Trigonal NaZrS2 from first principles

This crystal was modelled from LiZrS2 (R3m) by replacing Li by Na.

Method
The geometry is from PBE (our DFT code, 420 eV cutoff) under symmetry constraints. Values from the machine-learned potential PET-OMat-S follow a separate relaxation.

Computing times, on virtual CPUs of a shared Intel Xeon (Granite Rapids) server
Method | k-points | One run
PBE (our DFT code) | 11×11×11 | 64 s on 1 CPU
r2SCAN (VASP) | 11×11×11 | not given
PET-OMat-S | n/a | under 1 s on 1 CPU
One run is the wall time to compute the 4-atom cell from scratch, at fixed geometry with those k-points, plus any analysis of its bands, orbitals and charges, which differs between methods.

The density of states is a broadened average over interpolated bands, and can be 20% or more from the value at the Fermi level itself. The formation energy's elemental references include the S8 molecule. The Fermi velocity is from interpolated bands, which at times puts it 10 to 20% too low.

Structure
{"space_group": "R3m (No. 160, hexagonal axes)", "abc_angstrom": [3.656, 3.656, 21.053], "angles": [90, 90, 120], "sites": [["Na", "3a", 0, 0, 0.1668], ["S", "3a", 0, 0, 0.4049], ["S", "3a", 0, 0, 0.5907], ["Zr", "3a", 0, 0, 0.9977]]}

Stability
At 0 K, PBE finds no imaginary vibration at the zone centre.

Properties
Property | PBE | PET-OMat-S
Formation energy (eV/atom) | −1.505 | −1.506
Volume per atom (Å³) | 20.31 | 20.29
Bulk modulus (GPa) | 59 | 58
Density of states at E_F (states/eV per atom) | 0.42 | n/a
Shear modulus (GPa) | 31 | 30
Debye temperature from elasticity (K) | 352 | 349
Highest phonon at Γ (cm⁻¹) | 329 | 328
Mean Fermi velocity (10⁵ m/s) | 4.8 | n/a

It has no band gap in PBE, and the states at the Fermi level are mainly Zr d.